Hexagonal Zr2SO from first principles

The starting structure is that of TiS (P-6m2), with half of the S replaced by O and Ti replaced by Zr in one ordered arrangement.

Method
Quantum ESPRESSO relaxed the cell in PBEsol, with GBRV 1.5 ultrasoft PBEsol pseudopotentials, cutoffs of 45 Ry for the orbitals and 360 Ry for the density, and Gaussian smearing of 0.1 eV. A copy was also relaxed with the machine-learned potential MACE-MPA-0+D3(BJ), r2SCAN (VASP) and optB88-vdW (VASP).

Computing times, on virtual CPUs of a shared server
Method | k-points | One run
PBEsol (Quantum ESPRESSO) | 10×10×4 | 34 s on 2 CPUs
optB88-vdW (VASP) | 10×10×4 | not given
r2SCAN (VASP) | 10×10×4 | not given
HSE06 (VASP) | 6×6×3 | not given
MACE-MPA-0+D3(BJ) | n/a | under 1 s on 1 CPU
One run is the wall time to compute the 4-atom cell from scratch, at fixed geometry with those k-points, plus any analysis of its bands, orbitals and charges, which differs between methods.

The formation energy's elemental references include the S8 molecule.

Structure
data_Zr2SO
_symmetry_space_group_name_H-M 'P-6m2'
_symmetry_Int_Tables_number 187
_cell_length_a 3.206
_cell_length_b 3.206
_cell_length_c 6.541
_cell_angle_alpha 90
_cell_angle_beta 90
_cell_angle_gamma 120
loop_
_atom_site_label
_atom_site_fract_x
_atom_site_fract_y
_atom_site_fract_z
O1 0 0 0.5
S1 0 0 0
Zr1 0.6667 0.3333 0.2679

Zr has 3 O at 2.39 and 3 S at 2.55 Å.

Stability
At 0 K, MACE-MPA-0+D3(BJ) finds no imaginary vibration in a supercell of 16 atoms.

Properties
Property | Method and value
Formation energy (eV/atom) | PBEsol gives −2.057, MACE-MPA-0+D3(BJ) gives −1.935, r2SCAN gives −2.138, optB88-vdW gives −2.153
Volume per atom (Å³) | PBEsol gives 14.55, MACE-MPA-0+D3(BJ) gives 15.51, r2SCAN gives 15.00, optB88-vdW gives 15.11
Bulk modulus (GPa) | MACE-MPA-0+D3(BJ) gives 134

It has no band gap in PBEsol.